Computed properties of RbKTl2Br2Cl2 (P2/m)

RbKTl2Br2Cl2 was built from RbKTl2Cl4 (P2/m) by replacing 50% of the Cl by Br in an ordered pattern.

HSE06: hybrid DFT (our DFT code), gave the structure
r2SCAN: meta-GGA DFT (our DFT code), relaxed for itself
r2SCAN+SOC: meta-GGA DFT (our DFT code), relaxed for itself

Computing times, on virtual CPUs of a shared Intel Xeon server
Method | k-points | One run
HSE06 (our DFT code) | 3×5×3 | 67 s on 2 CPUs
r2SCAN (our DFT code) | 3×5×3 | 59 s on 1 CPU
r2SCAN+SOC (our DFT code) | 3×5×3 | 60 s on 2 CPUs
mBEEF (VASP) | 3×5×3 | not given
r2SCAN0 (VASP) | 2×4×2 | not given
One run is the wall time to compute the 8-atom cell from scratch, at fixed geometry with those k-points, plus any analysis of its bands, orbitals and charges, which differs between methods. Semilocal runs correct the energies, forces and stresses of r2SCAN0 (VASP) for a coarse k-mesh, and a single run's time leaves them out.

The formation energy's elemental references include the Br2 molecule.

The crystal is monoclinic (P2/m). Its primitive cell in extended XYZ format, in Å:
8
Lattice="8.1562 0 0.03 0 4.7243 0 -2.6963 0 7.6973" pbc="T T T"
Cl -0.008 0 5.735
Cl 5.468 0 1.992
Br 1.37 2.362 1.977
Br 4.09 2.362 5.75
K -1.348 2.362 3.849
Rb 0 0 0
Tl 4.078 2.362 0.015
Tl 2.73 0 3.864

Rb has 4 Br at 3.37 and 2 Cl at 3.33 Å; K has 2 Br at 3.30 and 4 Cl at 3.31 Å.

Property | HSE06 | r2SCAN | r2SCAN+SOC
Band gap (eV) | 4.28 | 3.76 | 3.52
Formation energy (eV/atom) | −1.503 | −1.621 | n/a
Volume per atom (Å³) | 37.12 | 36.05 | 35.92
Harmonic-mean electron mass (m_e) | n/a | 0.474 | 0.531

In HSE06 the gap is direct. LDA in the program VASP disagrees on the volume per atom, giving 32.33 Å³. Local-orbital LDA in the program CP2K disagrees on the volume per atom, giving 32.79 Å³.

At 0 K, HSE06 finds no imaginary vibration at the zone centre, though PBEsol in our DFT code finds a vibration that is very soft or unstable. Its HSE06 energy of mixing from RbKTl2Cl4 and RbKTl2Br4 in the P2/m structure is +10 meV/atom.